Crystal record: Mn4Hg2S5Se (P3m1)

Mn4Hg2S5Se was built from Cd4Hg2S5Se (P3m1; itself made from CdS by substitution) by replacing Cd by Mn.

Method
r2SCAN: meta-GGA DFT (VASP), gave the structure
HSEsol: hybrid DFT (VASP), at the r2SCAN geometry
PBEsol: plane-wave DFT (VASP), relaxed for itself

Computing times, on virtual CPUs of a shared Intel Xeon server
Method | k-points | One run
r2SCAN (VASP) | 8×8×2 | 6 min on 16 CPUs
PBEsol (VASP) | 8×8×2 | 4.5 min on 6 CPUs
HSEsol (VASP) | 5×5×1 | 15 min on 16 CPUs
One run is the wall time to compute the 12-atom cell from scratch, at fixed geometry with those k-points, plus any analysis of its bands, orbitals and charges, which differs between methods.

Spin-orbit coupling is left out of the properties listed below, though the crystal holds Hg. The formation energy's elemental references include antiferromagnetic fcc Mn and the S8 molecule. The spins were started parallel, and another order may lie lower.

Structure
The crystal is trigonal (P3m1). Its primitive cell in POSCAR format:
Mn4Hg2S5Se
1.0
4.102 0 0
-2.051 3.5524 0
0 0 19.8598
S Se Mn Hg
5 1 4 2
Direct
0 0 0.3008
0.6667 0.3333 0.1437
0 0 0.6178
0.6667 0.3333 0.4592
0.6667 0.3333 0.7751
0 0 0.9574
0 0 0.1779
0 0 0.4946
0.6667 0.3333 0.3361
0.6667 0.3333 0.6532
0.6667 0.3333 0.015
0 0 0.8233

Properties
Property | r2SCAN | HSEsol | PBEsol
Band gap (eV) | 0.30 | 1.01 | 0.00
Formation energy (eV/atom) | −0.760 | n/a | −0.292
Spin moment per atom (μB) | 1.67 | 1.67 | 1.66
Volume per atom (Å³) | 24.12 | n/a | 23.13

In r2SCAN the valence edge is mainly Mn d and S p.

Stability
At 0 K, the machine-learned potential PET-OMat-S finds a vibration that is very soft or unstable.